Computed properties of Cu3Hg2In3Te8 (P-4)

This crystal was derived from Ag3Hg2In3Te8 (P-4) by replacing Ag by Cu.

r2SCAN: meta-GGA DFT (our DFT code), gave the structure
HSE06: hybrid DFT (our DFT code), relaxed for itself
PBEsol: plane-wave DFT (our DFT code), relaxed for itself
r2SCAN+rVV10+SOC: meta-GGA DFT (our DFT code), at the r2SCAN geometry

Computing times, on virtual CPUs of a shared AMD EPYC server
Method | k-points | One run
r2SCAN (our DFT code) | 4×4×2 | 67 s on 2 CPUs
PBEsol (our DFT code) | 4×4×2 | 74 s on 1 CPU
SCAN+rVV10 (VASP) | 4×4×2 | not given
r2SCAN+rVV10+SOC (our DFT code) | 4×4×2 | 87 s on 6 CPUs
PBE0 (VASP) | 2×2×1 | not given
HSE06 (our DFT code) | 3×3×2 | 74 s on 4 CPUs
One run is the wall time to compute the 16-atom cell from scratch, at fixed geometry with those k-points, plus any analysis of its bands, orbitals and charges, which differs between methods. Semilocal runs correct the energies, forces and stresses of HSE06 (our DFT code) for a coarse k-mesh, and a single run's time leaves them out.

The HSE06 k-mesh is coarse, which can put its gap about 0.1 eV off.

The crystal is tetragonal, P-4 (No. 81), with a = 6.302 Å, c = 12.708 Å. Its sites are Cu 1a (0, 0, 0), 2g (0, 1/2, 0.2394); In 1c (1/2, 1/2, 0), 2g (1/2, 0, 0.2450); Te 4h (0.219, 0.248, 0.1211), 4h (0.269, 0.232, 0.6376); Hg 1b (0, 0, 1/2), 1d (1/2, 1/2, 1/2). In has 4 Te at 2.82 to 2.84 Å; Cu has 4 Te at 2.59 Å; Hg has 4 Te at 2.83 to 2.84 Å.

Property | Method and value
Band gap (eV) | r2SCAN gives 0.18, HSE06 gives 0.73, PBEsol gives 0.00, r2SCAN+rVV10+SOC gives 0.00
Formation energy (eV/atom) | r2SCAN gives −0.321, HSE06 gives −0.390, PBEsol gives −0.198
Volume per atom (Å³) | r2SCAN gives 31.54, HSE06 gives 31.72, PBEsol gives 30.76
Bulk modulus (GPa) | PBEsol gives 48
Harmonic-mean electron mass (m_e) | HSE06 gives 0.061
Harmonic-mean hole mass (m_e) | HSE06 gives 0.14
Shear modulus (GPa) | PBEsol gives 18
Debye temperature from elasticity (K) | PBEsol gives 177

The r2SCAN gap is so narrow that the bands may be crossed or inverted. PBE0 typically makes a semiconductor's gap 0.5 eV too wide. The hybrid PBE0 in the program VASP disagrees on the band gap, giving 1.31 eV.

At 0 K, r2SCAN finds no imaginary vibration at the zone centre.